Relaxed structures: Ag5Sn

In Ag5Sn, a fraction x of the Sn atoms was replaced by In. Every composition used one cell of 12 atoms with 2 of these sites, and the atoms and the lattice relaxed.

Ag5Sn (P2/m), relaxed in r2SCAN (our DFT code) (doubtful: the k-mesh, or the interpolation on it, may be too coarse):
{"group": "P2/m", "cell": {"a": 4.24, "b": 4.271, "c": 6.413, "beta": 109.28}, "sites": [["Ag", "1a", 0, 0, 0], ["Ag", "2m", 0.3296, 0, 0.6593], ["Ag", "2n", 0.1683, 0.5, 0.3365], ["Sn", "1e", 0.5, 0.5, 0]]}

Ag5Sn (P2/m), relaxed in PBEsol (our DFT code) (doubtful: the k-mesh, or the interpolation on it, may be too coarse):
{"group": "P2/m", "cell": {"a": 4.18, "b": 4.186, "c": 6.392, "beta": 109.05}, "sites": [["Ag", "1a", 0, 0, 0], ["Ag", "2m", 0.3296, 0, 0.6594], ["Ag", "2n", 0.168, 0.5, 0.3357], ["Sn", "1e", 0.5, 0.5, 0]]}

Ag5Sn (P2/m), relaxed in HSE06 (our DFT code) (doubtful: the k-mesh, or the interpolation on it, may be too coarse):
{"group": "P2/m", "cell": {"a": 4.297, "b": 4.335, "c": 6.357, "beta": 109.7}, "sites": [["Ag", "1a", 0, 0, 0], ["Ag", "2m", 0.3306, 0, 0.6611], ["Ag", "2n", 0.1677, 0.5, 0.3352], ["Sn", "1e", 0.5, 0.5, 0]]}

Ag5Sn (P2/m), relaxed in HISS (our DFT code) (doubtful: the k-mesh, or the interpolation on it, may be too coarse):
{"group": "P2/m", "cell": {"a": 4.299, "b": 4.339, "c": 6.332, "beta": 109.79}, "sites": [["Ag", "1a", 0, 0, 0], ["Ag", "2m", 0.331, 0, 0.662], ["Ag", "2n", 0.1676, 0.5, 0.3349], ["Sn", "1e", 0.5, 0.5, 0]]}

Ag10InSn (C2/m), relaxed in SCAN+rVV10 (VASP) (doubtful: the k-mesh, or the interpolation on it, may be too coarse):
{"group": "C2/m", "cell": {"a": 8.397, "b": 8.41, "c": 6.375, "beta": 109.41}, "sites": [["Ag", "4e", 0.25, 0.25, 0], ["Ag", "4i", 0.1671, 0, 0.6647], ["Ag", "4i", 0.1681, 0.5, 0.6654], ["Ag", "8j", 0.0841, 0.2486, 0.3394], ["In", "2a", 0, 0, 0], ["Sn", "2b", 0, 0.5, 0]]}

Ag10InSn (C2/m), relaxed in HISS (our DFT code) (doubtful: the k-mesh, or the interpolation on it, may be too coarse):
{"group": "C2/m", "cell": {"a": 8.635, "b": 8.615, "c": 6.329, "beta": 109.91}, "sites": [["Ag", "4e", 0.25, 0.25, 0], ["Ag", "4i", 0.1658, 0, 0.6643], ["Ag", "4i", 0.1671, 0.5, 0.6668], ["Ag", "8j", 0.0843, 0.2499, 0.3374], ["In", "2a", 0, 0, 0], ["Sn", "2b", 0, 0.5, 0]]}

Ag5In (P2/m), relaxed in r2SCAN (our DFT code) (doubtful: the k-mesh, or the interpolation on it, may be too coarse):
{"group": "P2/m", "cell": {"a": 4.166, "b": 4.145, "c": 6.593, "beta": 108.37}, "sites": [["Ag", "1a", 0, 0, 0], ["Ag", "2m", 0.3305, 0, 0.6609], ["Ag", "2n", 0.1679, 0.5, 0.3358], ["In", "1e", 0.5, 0.5, 0]]}

Ag5In (P2/m), relaxed in PBEsol (our DFT code) (doubtful: the k-mesh, or the interpolation on it, may be too coarse):
{"group": "P2/m", "cell": {"a": 4.118, "b": 4.122, "c": 6.477, "beta": 108.49}, "sites": [["Ag", "1a", 0, 0, 0], ["Ag", "2m", 0.3304, 0, 0.6611], ["Ag", "2n", 0.1677, 0.5, 0.3353], ["In", "1e", 0.5, 0.5, 0]]}

Ag5In (P2/m), relaxed in HSE06 (our DFT code) (doubtful: the k-mesh, or the interpolation on it, may be too coarse):
{"group": "P2/m", "cell": {"a": 4.182, "b": 4.179, "c": 6.648, "beta": 108.27}, "sites": [["Ag", "1a", 0, 0, 0], ["Ag", "2m", 0.3309, 0, 0.6615], ["Ag", "2n", 0.1677, 0.5, 0.3353], ["In", "1e", 0.5, 0.5, 0]]}
